Relaxed structures: Pb2TiSnO6

In Pb2TiSnO6, every Pb atom was replaced by Ca or Ba. Each began in the structure of Pb2TiSnO6, and the atoms and the lattice relaxed within its symmetry.

Ba2TiSnO6 (Pmm2), relaxed in PBEsol (VASP):
{"group": "Pmm2", "cell": {"a": 4.061, "b": 8.076, "c": 4.117}, "sites": [["Ba", "2g", 0, 0.2436, 0.9551], ["O", "1a", 0, 0, 0.4677], ["O", "1b", 0, 0.5, 0.4616], ["O", "1c", 0.5, 0, 0.9858], ["O", "1d", 0.5, 0.5, 0.9626], ["O", "2h", 0.5, 0.2409, 0.4695], ["Sn", "1d", 0.5, 0.5, 0.4617], ["Ti", "1c", 0.5, 0, 0.4311]]}

Ca2TiSnO6 (Pmm2), held on the lattice of Pb2TiSnO6, relaxed in PBEsol (VASP):
{"group": "Pmm2", "cell": {"a": 3.998, "b": 7.935, "c": 4.146}, "sites": [["Ca", "2g", 0, 0.2393, 0.8498], ["O", "1a", 0, 0, 0.5028], ["O", "1b", 0, 0.5, 0.528], ["O", "1c", 0.5, 0, 0.9969], ["O", "1d", 0.5, 0.5, 0.9759], ["O", "2h", 0.5, 0.2398, 0.5157], ["Sn", "1d", 0.5, 0.5, 0.4593], ["Ti", "1c", 0.5, 0, 0.4257]]}
